Relaxed structures: AlGaSe2

In AlGaSe2, every Se atom was replaced by S or Te. Each began in the structure of AlGaSe2, and the atoms and the lattice relaxed within its symmetry.

AlGaSe2 (Cm), relaxed in HSE06+D3 (VASP):
{"group": "Cm", "cell": {"a": 6.519, "b": 11.289, "c": 8.529, "beta": 104.78}, "sites": [["Al", "2a", 0.2773, 0, 0.8317], ["Al", "4b", 0.3867, 0.3333, 0.1603], ["Ga", "2a", 0.3783, 0, 0.1344], ["Ga", "4b", 0.286, 0.3334, 0.8582], ["Se", "2a", 0.0736, 0.5, 0.7104], ["Se", "2a", 0.0993, 0, 0.2884], ["Se", "4b", 0.0683, 0.1684, 0.7105], ["Se", "4b", 0.0947, 0.3349, 0.2885]]}

AlGaSe2 (Cm), relaxed in rVV10 (our DFT code):
{"group": "Cm", "cell": {"a": 6.66, "b": 11.533, "c": 8.36, "beta": 105.39}, "sites": [["Al", "2a", 0.2737, 0, 0.8204], ["Al", "4b", 0.3893, 0.3332, 0.1684], ["Ga", "2a", 0.3781, 0, 0.1332], ["Ga", "4b", 0.2855, 0.3335, 0.8569], ["Se", "2a", 0.0707, 0.5, 0.7], ["Se", "2a", 0.1025, 0, 0.2981], ["Se", "4b", 0.0648, 0.1686, 0.7002], ["Se", "4b", 0.0979, 0.3349, 0.2986]]}

AlGaSe2 (Cm), relaxed in r2SCAN+D3(BJ) (our DFT code):
{"group": "Cm", "cell": {"a": 6.519, "b": 11.29, "c": 8.37, "beta": 105.05}, "sites": [["Al", "2a", 0.3909, 0, 0.1728], ["Al", "4b", 0.2788, 0.3332, 0.8363], ["Ga", "2a", 0.2883, 0, 0.8653], ["Ga", "4b", 0.381, 0.3334, 0.143], ["Se", "2a", 0.0648, 0.5, 0.7066], ["Se", "2a", 0.0936, 0, 0.2945], ["Se", "4b", 0.0709, 0.1646, 0.7065], ["Se", "4b", 0.1005, 0.331, 0.2946]]}

AlGaS2 (Cm), relaxed in HSE06+D3 (VASP):
{"group": "Cm", "cell": {"a": 6.201, "b": 10.74, "c": 8.24, "beta": 104.52}, "sites": [["Al", "2a", 0.2747, 0, 0.8236], ["Al", "4b", 0.389, 0.3332, 0.1675], ["Ga", "2a", 0.3796, 0, 0.1381], ["Ga", "4b", 0.2845, 0.3334, 0.8537], ["S", "2a", 0.0735, 0.5, 0.7108], ["S", "2a", 0.0984, 0, 0.2876], ["S", "4b", 0.0688, 0.1682, 0.7109], ["S", "4b", 0.0946, 0.3347, 0.2878]]}

AlGaS2 (Cm), relaxed in rVV10 (our DFT code):
{"group": "Cm", "cell": {"a": 6.321, "b": 10.947, "c": 8.058, "beta": 105.13}, "sites": [["Al", "2a", 0.2705, 0, 0.8102], ["Al", "4b", 0.392, 0.3331, 0.177], ["Ga", "2a", 0.379, 0, 0.1359], ["Ga", "4b", 0.2843, 0.3335, 0.853], ["S", "2a", 0.0707, 0.5, 0.7011], ["S", "2a", 0.1008, 0, 0.2964], ["S", "4b", 0.0656, 0.1683, 0.7014], ["S", "4b", 0.0976, 0.3345, 0.2969]]}

AlGaS2 (Cm), relaxed in r2SCAN+D3(BJ) (our DFT code):
{"group": "Cm", "cell": {"a": 6.207, "b": 10.751, "c": 8.065, "beta": 104.85}, "sites": [["Al", "2a", 0.2728, 0, 0.8178], ["Al", "4b", 0.3905, 0.3332, 0.1719], ["Ga", "2a", 0.3795, 0, 0.1383], ["Ga", "4b", 0.2842, 0.3334, 0.8524], ["S", "2a", 0.0728, 0.5, 0.7053], ["S", "2a", 0.1013, 0, 0.2932], ["S", "4b", 0.0664, 0.1688, 0.7052], ["S", "4b", 0.0957, 0.3352, 0.2932]]}

AlGaTe2 (Cm), relaxed in HSE06+D3 (VASP):
{"group": "Cm", "cell": {"a": 7.084, "b": 12.269, "c": 8.972, "beta": 105.32}, "sites": [["Al", "2a", 0.2809, 0, 0.8433], ["Al", "4b", 0.3835, 0.3333, 0.1501], ["Ga", "2a", 0.3769, 0, 0.1302], ["Ga", "4b", 0.2877, 0.3333, 0.8637], ["Te", "2a", 0.0746, 0.5, 0.7127], ["Te", "2a", 0.0997, 0, 0.2869], ["Te", "4b", 0.0685, 0.1687, 0.7126], ["Te", "4b", 0.0941, 0.3352, 0.2869]]}

AlGaTe2 (Cm), relaxed in rVV10 (our DFT code):
{"group": "Cm", "cell": {"a": 7.226, "b": 12.516, "c": 8.809, "beta": 105.88}, "sites": [["Al", "2a", 0.3886, 0, 0.1659], ["Al", "4b", 0.2811, 0.3333, 0.843], ["Ga", "2a", 0.2899, 0, 0.8701], ["Ga", "4b", 0.3794, 0.3334, 0.138], ["Te", "2a", 0.064, 0.5, 0.7035], ["Te", "2a", 0.0948, 0, 0.2973], ["Te", "4b", 0.0696, 0.1648, 0.7033], ["Te", "4b", 0.1013, 0.3312, 0.2973]]}

AlGaS2 (Cm), held on the lattice of AlGaSe2, relaxed in HSE06+D3 (VASP):
{"group": "Cm", "cell": {"a": 6.518, "b": 11.289, "c": 8.528, "beta": 104.77}, "sites": [["Al", "2a", 0.3905, 0, 0.1718], ["Al", "4b", 0.2792, 0.3333, 0.8373], ["Ga", "2a", 0.2888, 0, 0.8667], ["Ga", "4b", 0.3804, 0.3334, 0.1411], ["S", "2a", 0.0792, 0.5, 0.7322], ["S", "2a", 0.0904, 0, 0.2696], ["S", "4b", 0.0765, 0.1676, 0.7321], ["S", "4b", 0.0895, 0.3336, 0.2694]]}

AlGaS2 (Cm), held on the lattice of AlGaSe2, relaxed in rVV10 (our DFT code):
{"group": "Cm", "cell": {"a": 6.66, "b": 11.533, "c": 8.361, "beta": 105.39}, "sites": [["Al", "2a", 0.3955, 0, 0.1869], ["Al", "4b", 0.2759, 0.3332, 0.8272], ["Ga", "2a", 0.2893, 0, 0.8689], ["Ga", "4b", 0.3806, 0.3335, 0.1417], ["S", "2a", 0.08, 0.5, 0.7234], ["S", "2a", 0.0949, 0, 0.2788], ["S", "4b", 0.0718, 0.1693, 0.7234], ["S", "4b", 0.0918, 0.3343, 0.2787]]}

AlGaS2 (Cm), held on the lattice of AlGaSe2, relaxed in r2SCAN+D3(BJ) (our DFT code):
{"group": "Cm", "cell": {"a": 6.519, "b": 11.29, "c": 8.37, "beta": 105.04}, "sites": [["Al", "2a", 0.2744, 0, 0.823], ["Al", "4b", 0.3888, 0.3333, 0.1667], ["Ga", "2a", 0.3779, 0, 0.1335], ["Ga", "4b", 0.2859, 0.3334, 0.8577], ["S", "2a", 0.0756, 0.5, 0.7255], ["S", "2a", 0.0899, 0, 0.2729], ["S", "4b", 0.075, 0.1669, 0.7254], ["S", "4b", 0.0914, 0.3329, 0.2728]]}
